Ca4Cu (Pm-3m)

This crystal was derived from Ca4Ni (Pm-3m) by replacing Ni by Cu.

How was it computed?
Our DFT code relaxed the cell in r2SCAN, with our DFT code's soft PAW datasets, plane waves to 500 eV, Gaussian smearing of 0.1 eV. A copy was also relaxed with the hybrid HSE06 (our DFT code).

Computing times, on virtual CPUs of a shared AMD EPYC server
Method | k-points | One run
r2SCAN (our DFT code) | 7×7×7 | 21 s on 1 CPU
MS2 (GPAW) | 7×7×7 | not given
r2SCAN-L (VASP) | 7×7×7 | not given
HSE06 (our DFT code) | 6×6×6 | 39 s on 4 CPUs
One run is the wall time to compute the 5-atom cell from scratch, at fixed geometry with those k-points, plus any analysis of its bands, orbitals and charges, which differs between methods.

The plasma energy is the unscreened one, from the bands' slopes on the Fermi surface, which was sampled on a fine grid of its own, and not on the k-mesh. It is not the plasmon's energy, which is shifted by transitions between bands. Among metals that have been measured, Drude fits to optical data mostly come within 10% of such values for simple and noble metals. They are up to about 40% lower for transition metals and their compounds, and lower still for strongly correlated ones. The resistivity is only the part that phonons cause in a perfect, ordered crystal, by the Boltzmann equation with harmonic phonons and no thermal expansion. In tests, half of 74 compounds measured 1.1 to 2 times r2SCAN's value, or 1.2 to 2.1 times PBEsol's, in part from their defects. A quarter measured more, carbides often several times as much, and a few about a third less than was computed. HSE06 tends to make a metal's bands too wide and its moments too large, so a GGA is often nearer to measurement.

Where are the atoms?
The crystal is cubic (Pm-3m). Its primitive cell in POSCAR format:
Ca4Cu
1.0
5.7029 0 0
0 5.7029 0
0 0 5.7029
Ca Cu
4 1
Direct
0 0 0
0 0.5 0.5
0.5 0 0.5
0.5 0.5 0
0.5 0.5 0.5

What is known of its stability?
At 0 K, r2SCAN finds no imaginary vibration in a supercell of 40 atoms.

What does the calculation predict?
Property | Method and value
Formation energy (eV/atom) | r2SCAN gives 0.012, HSE06 gives 0.016
Volume per atom (Å³) | r2SCAN gives 37.10, HSE06 gives 38.34
Resistivity from phonons at 300 K (mean over directions), in μΩ cm | r2SCAN gives 13.6
Drude plasma energy (mean over directions), in eV | r2SCAN gives 3.75

It has no band gap in r2SCAN, and the states at the Fermi level are mainly Ca p and Ca d. It has none in HSE06 either. LDA in the program Quantum ESPRESSO disagrees on the volume per atom, giving 33.33 Å³. PBEsol in our DFT code disagrees on the resistivity from phonons at 300 K (mean over directions), giving 17.0 μΩ cm.